Relaxed structures: Mn2Ni5Ge

In Mn2Ni5Ge, one Ni atom in 20 (site 3 of 3) was replaced by Co or Zn. All runs used one cell of 32 atoms, in which the atoms and the lattice relaxed.

Mn2Ni5Ge (Pbam), spin-polarized, relaxed in r2SCAN:
{"group": "Pbam", "cell": {"a": 5.031, "b": 9.985, "c": 3.703}, "sites": [["Ge", "2d", 0, 0.5, 0.5], ["Mn", "4g", 0.2061, 0.1353, 0], ["Ni", "2b", 0, 0, 0.5], ["Ni", "4g", 0.2152, 0.3832, 0], ["Ni", "4h", 0.0437, 0.7487, 0.5]]}

Co substituting for Ni (site 3 of 3) in Mn2Ni5Ge (Pbam), 1 in 20, spin-polarized, relaxed in r2SCAN:
32
Lattice="-5.0265 -0.0115 -3.7097 5.0265 0.0115 -3.7097 -0.0228 -9.9784 0" pbc="T T T"
Ge -2.512 -9.98 -5.565
Ni -0.006 -9.974 -5.565
Ni -0.238 -7.467 -5.565
Ni 2.275 -7.492 -5.565
Ge -0.028 -4.974 -5.565
Ni 2.476 -4.989 -5.565
Ni -2.295 -2.494 -5.565
Co 0.225 -2.494 -5.565
Ni -1.449 -8.819 -3.71
Ni 3.577 -8.808 -3.71
Mn -4.004 -8.638 -3.711
Mn 1.022 -8.626 -3.708
Mn -1.502 -6.341 -3.708
Mn 3.524 -6.329 -3.711
Ni -3.974 -6.167 -3.712
Ni 1.053 -6.156 -3.708
Ni -1.106 -3.83 -3.697
Ni 3.921 -3.818 -3.722
Mn -3.574 -3.646 -3.706
Mn 1.452 -3.635 -3.713
Mn -1.019 -1.358 -3.713
Mn 4.007 -1.347 -3.707
Ni -3.571 -1.165 -3.726
Ni 1.456 -1.154 -3.694
Ni -0.239 -7.476 -1.855
Ni 2.276 -7.487 -1.855
Ge -0.028 -4.991 -1.855
Ni 2.483 -4.982 -1.855
Ni -2.299 -2.494 -1.855
Ni 0.219 -2.506 -1.855
Ge -2.5 -0.016 -1.855
Ni 0.014 -0.001 -1.855

Co substituting for Ni (site 3 of 3) in Mn2Ni5Ge (Pbam), 1 in 20, spin-polarized, relaxed in PBEsol:
32
Lattice="-5.0024 -0.0123 -3.6303 5.0024 0.0123 -3.6303 -0.0245 -9.9317 0" pbc="T T T"
Ni -0.004 -9.925 -5.445
Ni 2.321 -7.454 -5.445
Ni -0.179 -7.433 -5.445
Ni 2.48 -4.964 -5.445
Ge -0.02 -4.949 -5.445
Ni -2.354 -2.491 -5.445
Co 0.155 -2.487 -5.445
Ge -2.484 -0.008 -5.445
Ni -1.387 -8.749 -3.633
Ni 3.616 -8.737 -3.628
Mn -3.933 -8.615 -3.633
Mn 1.07 -8.603 -3.628
Mn -1.44 -6.295 -3.63
Mn 3.563 -6.283 -3.631
Ni -3.897 -6.161 -3.632
Ni 1.105 -6.148 -3.628
Ni -1.152 -3.785 -3.628
Ni 3.851 -3.772 -3.633
Mn -3.613 -3.643 -3.619
Mn 1.39 -3.63 -3.642
Mn -1.073 -1.338 -3.645
Mn 3.93 -1.326 -3.615
Ni -3.621 -1.194 -3.633
Ni 1.382 -1.181 -3.627
Ni -0.179 -7.444 -1.815
Ni 2.322 -7.448 -1.815
Ge -0.022 -4.961 -1.815
Ni 2.475 -4.958 -1.815
Ni -2.345 -2.48 -1.815
Ni 0.152 -2.49 -1.815
Ge -2.484 -0.015 -1.815
Ni 0.009 -0.006 -1.815

Zn substituting for Ni (site 3 of 3) in Mn2Ni5Ge (Pbam), 1 in 20, spin-polarized, relaxed in r2SCAN:
32
Lattice="-5.0331 0.022 -3.736 5.0331 -0.022 -3.736 0.0439 -10.009 0" pbc="T T T"
Ni -0.02 -9.997 -5.604
Ge 2.508 -10.008 -5.604
Ni -0.222 -7.518 -5.604
Ni 2.296 -7.524 -5.604
Ge 0.04 -5.102 -5.604
Ni -2.461 -5 -5.604
Ni -2.239 -2.443 -5.604
Zn 0.277 -2.441 -5.604
Mn -3.463 -3.649 -3.768
Mn 3.985 -1.353 -3.794
Ni -3.588 -1.137 -3.762
Ni 3.595 -8.864 -3.749
Ni -1.438 -8.842 -3.723
Mn 1.036 -8.651 -3.739
Mn -3.997 -8.628 -3.733
Mn -1.468 -6.366 -3.731
Mn 3.565 -6.388 -3.741
Ni -3.937 -6.153 -3.749
Ni 1.097 -6.175 -3.723
Ni 4.033 -3.867 -3.725
Ni -1 -3.845 -3.747
Mn 1.57 -3.671 -3.704
Mn -1.048 -1.331 -3.678
Ni 1.445 -1.159 -3.71
Ni 0.034 -9.993 -1.868
Ge 2.541 -9.998 -1.868
Ni -0.218 -7.492 -1.868
Ni 2.299 -7.53 -1.868
Ni -2.485 -5.001 -1.868
Ge 0.033 -5.007 -1.868
Ni -2.249 -2.512 -1.868
Ni 0.268 -2.516 -1.868

Zn substituting for Ni (site 3 of 3) in Mn2Ni5Ge (Pbam), 1 in 20, spin-polarized, relaxed in PBEsol:
32
Lattice="-5.0113 0.0154 -3.6371 5.0113 -0.0154 -3.6371 0.0306 -10.0008 0" pbc="T T T"
Ni -0.013 -9.97 -5.456
Ge 2.491 -9.999 -5.456
Ni -0.145 -7.51 -5.456
Ni 2.366 -7.511 -5.456
Ge 0.036 -5.084 -5.456
Ni -2.471 -4.998 -5.456
Ni -2.341 -2.468 -5.456
Zn 0.176 -2.437 -5.456
Mn -3.544 -3.679 -3.658
Mn 3.89 -1.323 -3.69
Ni -3.645 -1.179 -3.669
Ni -1.36 -8.795 -3.627
Ni 3.651 -8.811 -3.647
Mn 1.105 -8.664 -3.634
Mn -3.907 -8.649 -3.64
Mn 3.619 -6.352 -3.645
Mn -1.393 -6.336 -3.63
Ni -3.85 -6.197 -3.648
Ni 1.161 -6.213 -3.626
Ni -1.086 -3.805 -3.644
Ni 3.926 -3.82 -3.63
Mn 1.468 -3.694 -3.616
Mn -1.121 -1.307 -3.584
Ni 1.366 -1.195 -3.606
Ni 0.023 -9.991 -1.819
Ge 2.53 -9.989 -1.819
Ni -0.134 -7.495 -1.819
Ni 2.374 -7.51 -1.819
Ni -2.484 -5.002 -1.819
Ge 0.021 -5.007 -1.819
Ni -2.33 -2.518 -1.819
Ni 0.171 -2.509 -1.819
